Computed properties of W3MoO8 (Pmm2)

This crystal was modelled from W3MoS8 (Pmm2; itself made from WS2 by substitution) by replacing S by O.

How was it computed?
r2SCAN+D3(BJ): meta-GGA DFT (our DFT code), gave the structure
HSE06+D3(BJ): hybrid DFT (our DFT code), relaxed for itself
rVV10: plane-wave DFT (our DFT code), relaxed for itself

Computing times, on virtual CPUs of a shared AMD EPYC server
Method | k-points | One run
r2SCAN+D3(BJ) (our DFT code) | 10×3×6 | 76 s on 1 CPU
r2SCAN+D3(BJ) (VASP) | 10×3×6 | not given
rVV10 (our DFT code) | 10×3×6 | 46 s on 1 CPU
r2SCAN (VASP) | 10×3×6 | not given
HLE17 (VASP) | 10×3×6 | not given
MN15 (VASP) | 6×2×3 | not given
HSE06+D3(BJ) (our DFT code) | 5×2×3 | 76 s on 1 CPU
One run is the wall time to compute the 12-atom cell from scratch, at fixed geometry with those k-points, plus any analysis of its bands, orbitals and charges, which differs between methods. Semilocal runs correct the energies, forces and stresses of HSE06+D3(BJ) (our DFT code) for a coarse k-mesh, and a single run's time leaves them out.

Spin-orbit coupling is left out of the properties listed below, though the crystal holds W. HSE06+D3(BJ) (our DFT code): In tests on layered crystals, this functional made a layer's own lattice about 1% too small, and put the layers about 3% too close. The HSE06+D3(BJ) k-mesh is coarse, which can put its gap about 0.05 eV off.

Where are the atoms?
The crystal is orthorhombic (Pmm2). Its primitive cell in POSCAR format:
W3MoO8
1.0
2.8099 0 0
0 9.9945 0
0 0 4.8672
O Mo W
8 1 3
Direct
0 0.3783 0.6703
0.5 0.8775 0.8334
0 0.6217 0.6703
0.5 0.1225 0.8334
0.5 0.3779 0.1629
0 0.8774 0.3334
0.5 0.6221 0.1629
0 0.1226 0.3334
0 0.5 0.3311
0 0 0.6668
0.5 0.5 0.8353
0.5 0 0.1668

What does the calculation predict?
Band gap (eV): r2SCAN+D3(BJ) gives 0.81, HSE06+D3(BJ) gives 1.25, rVV10 gives 0.63
Formation energy (eV/atom): r2SCAN+D3(BJ) gives −2.056, HSE06+D3(BJ) gives −1.829, rVV10 gives −2.021
Volume per atom (Å³): r2SCAN+D3(BJ) gives 11.39, HSE06+D3(BJ) gives 10.98, rVV10 gives 11.72
Bulk modulus (GPa): HSE06+D3(BJ) gives 134, rVV10 gives 109

In r2SCAN+D3(BJ) the gap is indirect; the valence edge is mainly O p and W d; the conduction edge is mainly Mo d and W d. MN15 typically makes a semiconductor's gap 1.1 eV too wide. The hybrid MN15 in the program VASP disagrees on the band gap, giving 2.72 eV.

What is known of its stability?
At 0 K, r2SCAN+D3(BJ) finds no imaginary vibration at the zone centre.